Relaxed structures: Zr3GeO8

In Zr3GeO8, one Ge atom in 4 was replaced by Li or P. All runs used one cell of 48 atoms, in which the atoms and the lattice relaxed.

Zr3GeO8 (I-42m), relaxed in HISS:
{"group": "I-42m", "cell": {"a": 4.988, "c": 10.406}, "sites": [["Ge", "2b", 0, 0, 0.5], ["O", "8i", 0.1961, 0.1961, 0.1593], ["O", "8i", 0.2121, 0.2121, 0.4109], ["Zr", "2a", 0, 0, 0], ["Zr", "4d", 0, 0.5, 0.25]]}

Li substituting for Ge in Zr3GeO8 (I-42m), 1 in 4, spin-polarized, relaxed in r2SCAN:
{"group": "I-4m2", "cell": {"a": 7.15, "c": 20.759}, "sites": [["Ge", "2b", 0, 0, 0.5], ["Ge", "2c", 0, 0.5, 0.25], ["Ge", "2d", 0, 0.5, 0.75], ["Li", "2a", 0, 0, 0], ["O", "8i", 0, 0.1954, 0.8321], ["O", "8i", 0, 0.1966, 0.329], ["O", "8i", 0, 0.2125, 0.4553], ["O", "8i", 0, 0.234, 0.9545], ["O", "8i", 0, 0.2858, 0.7067], ["O", "8i", 0, 0.2883, 0.2047], ["O", "8i", 0, 0.2951, 0.5813], ["O", "8i", 0, 0.3012, 0.0781], ["Zr", "4e", 0, 0, 0.2495], ["Zr", "4f", 0, 0.5, 0.503], ["Zr", "16j", 0.2472, 0.2519, 0.3761]]}

Li substituting for Ge in Zr3GeO8 (I-42m), 1 in 4, spin-polarized, relaxed in PBEsol:
{"group": "I-4m2", "cell": {"a": 7.103, "c": 20.766}, "sites": [["Ge", "2b", 0, 0, 0.5], ["Ge", "2c", 0, 0.5, 0.25], ["Ge", "2d", 0, 0.5, 0.75], ["Li", "2a", 0, 0, 0], ["O", "8i", 0, 0.1944, 0.8255], ["O", "8i", 0, 0.1983, 0.3304], ["O", "8i", 0, 0.2172, 0.4559], ["O", "8i", 0, 0.2428, 0.9465], ["O", "8i", 0, 0.2805, 0.5792], ["O", "8i", 0, 0.287, 0.2045], ["O", "8i", 0, 0.2891, 0.7034], ["O", "8i", 0, 0.2967, 0.0773], ["Zr", "4e", 0, 0, 0.2534], ["Zr", "4f", 0, 0.5, 0.5034], ["Zr", "16j", 0.2448, 0.245, 0.8753]]}

Li substituting for Ge in Zr3GeO8 (I-42m), 1 in 4, spin-polarized, relaxed in r2SCAN+rVV10:
{"group": "I-4m2", "cell": {"a": 7.138, "c": 20.662}, "sites": [["Ge", "2b", 0, 0, 0.5], ["Ge", "2c", 0, 0.5, 0.25], ["Ge", "2d", 0, 0.5, 0.75], ["Li", "2a", 0, 0, 0], ["O", "8i", 0, 0.1958, 0.8319], ["O", "8i", 0, 0.1971, 0.3287], ["O", "8i", 0, 0.2127, 0.4551], ["O", "8i", 0, 0.233, 0.9542], ["O", "8i", 0, 0.2858, 0.7064], ["O", "8i", 0, 0.2884, 0.2043], ["O", "8i", 0, 0.294, 0.581], ["O", "8i", 0, 0.3009, 0.0775], ["Zr", "4e", 0, 0, 0.2495], ["Zr", "4f", 0, 0.5, 0.5034], ["Zr", "16j", 0.247, 0.2519, 0.3762]]}

Li substituting for Ge in Zr3GeO8 (I-42m), 1 in 4, spin-polarized, relaxed in HSE06:
{"group": "I-4m2", "cell": {"a": 7.119, "c": 20.78}, "sites": [["Ge", "2b", 0, 0, 0.5], ["Ge", "2c", 0, 0.5, 0.25], ["Ge", "2d", 0, 0.5, 0.75], ["Li", "2a", 0, 0, 0], ["O", "8i", 0, 0.1956, 0.8322], ["O", "8i", 0, 0.1966, 0.3289], ["O", "8i", 0, 0.2124, 0.4551], ["O", "8i", 0, 0.2344, 0.9551], ["O", "8i", 0, 0.2854, 0.7067], ["O", "8i", 0, 0.2875, 0.2051], ["O", "8i", 0, 0.2986, 0.581], ["O", "8i", 0, 0.301, 0.0791], ["Zr", "4e", 0, 0, 0.2491], ["Zr", "4f", 0, 0.5, 0.501], ["Zr", "16j", 0.2468, 0.2513, 0.3754]]}

Li substituting for Ge in Zr3GeO8 (I-42m), 1 in 4, spin-polarized, relaxed in HISS:
{"group": "I-4m2", "cell": {"a": 7.091, "c": 20.753}, "sites": [["Ge", "2b", 0, 0, 0.5], ["Ge", "2c", 0, 0.5, 0.25], ["Ge", "2d", 0, 0.5, 0.75], ["Li", "2a", 0, 0, 0], ["O", "8i", 0, 0.1954, 0.8313], ["O", "8i", 0, 0.1961, 0.3289], ["O", "8i", 0, 0.2113, 0.4551], ["O", "8i", 0, 0.2337, 0.9543], ["O", "8i", 0, 0.2871, 0.7063], ["O", "8i", 0, 0.2885, 0.2053], ["O", "8i", 0, 0.3007, 0.5806], ["O", "8i", 0, 0.3011, 0.0795], ["Zr", "4e", 0, 0, 0.2493], ["Zr", "4f", 0, 0.5, 0.0005], ["Zr", "16j", 0.2475, 0.2509, 0.375]]}

P substituting for Ge in Zr3GeO8 (I-42m), 1 in 4, spin-polarized, relaxed in r2SCAN:
{"group": "I-4m2", "cell": {"a": 7.09, "c": 21.01}, "sites": [["Ge", "2b", 0, 0, 0.5], ["Ge", "2c", 0, 0.5, 0.25], ["Ge", "2d", 0, 0.5, 0.75], ["O", "8i", 0, 0.1848, 0.9596], ["O", "8i", 0, 0.1954, 0.3286], ["O", "8i", 0, 0.197, 0.832], ["O", "8i", 0, 0.2076, 0.4533], ["O", "8i", 0, 0.2859, 0.7062], ["O", "8i", 0, 0.2865, 0.2058], ["O", "8i", 0, 0.3096, 0.0821], ["O", "8i", 0, 0.3111, 0.5792], ["P", "2a", 0, 0, 0], ["Zr", "4e", 0, 0, 0.2482], ["Zr", "4f", 0, 0.5, 0.0028], ["Zr", "16j", 0.2464, 0.2484, 0.375]]}

P substituting for Ge in Zr3GeO8 (I-42m), 1 in 4, spin-polarized, relaxed in PBEsol (doubtful):
{"group": "I-4m2", "cell": {"a": 7.067, "c": 20.842}, "sites": [["Ge", "2b", 0, 0, 0.5], ["Ge", "2c", 0, 0.5, 0.25], ["Ge", "2d", 0, 0.5, 0.75], ["O", "8i", 0, 0.1871, 0.9593], ["O", "8i", 0, 0.1968, 0.328], ["O", "8i", 0, 0.1988, 0.8309], ["O", "8i", 0, 0.2104, 0.4531], ["O", "8i", 0, 0.2845, 0.7047], ["O", "8i", 0, 0.2852, 0.2047], ["O", "8i", 0, 0.3095, 0.0809], ["O", "8i", 0, 0.3119, 0.5773], ["P", "2a", 0, 0, 0], ["Zr", "4e", 0, 0, 0.2483], ["Zr", "4f", 0, 0.5, 0.0035], ["Zr", "16j", 0.2469, 0.2478, 0.3745]]}

P substituting for Ge in Zr3GeO8 (I-42m), 1 in 4, spin-polarized, relaxed in r2SCAN+rVV10:
{"group": "I-4m2", "cell": {"a": 7.076, "c": 20.937}, "sites": [["Ge", "2b", 0, 0, 0.5], ["Ge", "2c", 0, 0.5, 0.25], ["Ge", "2d", 0, 0.5, 0.75], ["O", "8i", 0, 0.1851, 0.9595], ["O", "8i", 0, 0.1958, 0.3283], ["O", "8i", 0, 0.1974, 0.8317], ["O", "8i", 0, 0.2077, 0.4531], ["O", "8i", 0, 0.2859, 0.7059], ["O", "8i", 0, 0.2865, 0.2055], ["O", "8i", 0, 0.3092, 0.0819], ["O", "8i", 0, 0.3109, 0.5789], ["P", "2a", 0, 0, 0], ["Zr", "4e", 0, 0, 0.2482], ["Zr", "4f", 0, 0.5, 0.0028], ["Zr", "16j", 0.2464, 0.2484, 0.375]]}
